Relaxed structures: TiZrCN

One point defect at a time was put into TiZrCN: C vacancy; Ti vacancy. The perfect cell has 28 atoms. Its lattice was held, and the atoms relaxed.

A neutral C vacancy in TiZrCN (R3m), 28-atom cell, relaxed in r2SCAN (VASP):
{"group": "R3", "cell": {"a": 8.385, "c": 15.501}, "sites": [["C", "9b", 0.0487, 0.8087, 0.9472], ["C", "9b", 0.1421, 0.4262, 0.2799], ["N", "3a", 0, 0, 0.79], ["N", "9b", 0.0467, 0.8067, 0.4575], ["N", "9b", 0.1421, 0.4294, 0.7911], ["Ti", "3a", 0, 0, 0.538], ["Ti", "9b", 0.0477, 0.7936, 0.1991], ["Ti", "9b", 0.1404, 0.4287, 0.5377], ["Zr", "3a", 0, 0, 0.0351], ["Zr", "9b", 0.0473, 0.8094, 0.7009], ["Zr", "9b", 0.1361, 0.4237, 0.0387]]}

A neutral C vacancy in TiZrCN (R3m), 28-atom cell, relaxed in PBEsol (Quantum ESPRESSO):
{"group": "R3", "cell": {"a": 8.315, "c": 15.357}, "sites": [["C", "9b", 0.0491, 0.2403, 0.5298], ["C", "9b", 0.142, 0.7153, 0.8625], ["N", "3a", 0, 0, 0.3524], ["N", "9b", 0.0458, 0.2374, 0.0181], ["N", "9b", 0.1402, 0.7133, 0.3518], ["Ti", "3a", 0, 0, 0.6055], ["Ti", "9b", 0.0452, 0.238, 0.2722], ["Ti", "9b", 0.1274, 0.7144, 0.6107], ["Zr", "3a", 0, 0, 0.1073], ["Zr", "9b", 0.046, 0.2432, 0.7706], ["Zr", "9b", 0.1426, 0.7138, 0.1083]]}
